Relaxed structures: Ni5Pd3

Biaxial strain was applied to Ni5Pd3 in the (001) plane. Positive strain is tensile. The atoms and the rest of the lattice relaxed, so that the only stress is the imposed one.

Ni5Pd3 (I4/mmm), -1% biaxial strain in the (001) plane, spin-polarized, relaxed in PBE (Quantum ESPRESSO):
{"group": "I4/mmm", "cell": {"a": 5.245, "c": 7.345}, "sites": [["Ni", "2a", 0, 0, 0], ["Ni", "8f", 0.25, 0.25, 0.25], ["Pd", "2b", 0, 0, 0.5], ["Pd", "4c", 0, 0.5, 0]]}

Ni5Pd3 (I4/mmm), -0.5% biaxial strain in the (001) plane, spin-polarized, relaxed in PBE (Quantum ESPRESSO):
{"group": "I4/mmm", "cell": {"a": 5.272, "c": 7.301}, "sites": [["Ni", "2a", 0, 0, 0], ["Ni", "8f", 0.25, 0.25, 0.25], ["Pd", "2b", 0, 0, 0.5], ["Pd", "4c", 0, 0.5, 0]]}

Ni5Pd3 (I4/mmm), +0.5% biaxial strain in the (001) plane, spin-polarized, relaxed in PBE (Quantum ESPRESSO):
{"group": "I4/mmm", "cell": {"a": 5.325, "c": 7.209}, "sites": [["Ni", "2a", 0, 0, 0], ["Ni", "8f", 0.25, 0.25, 0.25], ["Pd", "2b", 0, 0, 0.5], ["Pd", "4c", 0, 0.5, 0]]}

Ni5Pd3 (I4/mmm), +1% biaxial strain in the (001) plane, spin-polarized, relaxed in PBE (Quantum ESPRESSO):
{"group": "I4/mmm", "cell": {"a": 5.351, "c": 7.167}, "sites": [["Ni", "2b", 0, 0, 0.5], ["Ni", "8f", 0.25, 0.25, 0.25], ["Pd", "2a", 0, 0, 0], ["Pd", "4c", 0, 0.5, 0]]}

Ni5Pd3 (I4/mmm), +1% biaxial strain in the (001) plane, other dimensions held, spin-polarized, relaxed in PBE (Quantum ESPRESSO):
{"group": "I4/mmm", "cell": {"a": 5.351, "c": 7.251}, "sites": [["Ni", "2b", 0, 0, 0.5], ["Ni", "8f", 0.25, 0.25, 0.25], ["Pd", "2a", 0, 0, 0], ["Pd", "4c", 0, 0.5, 0]]}
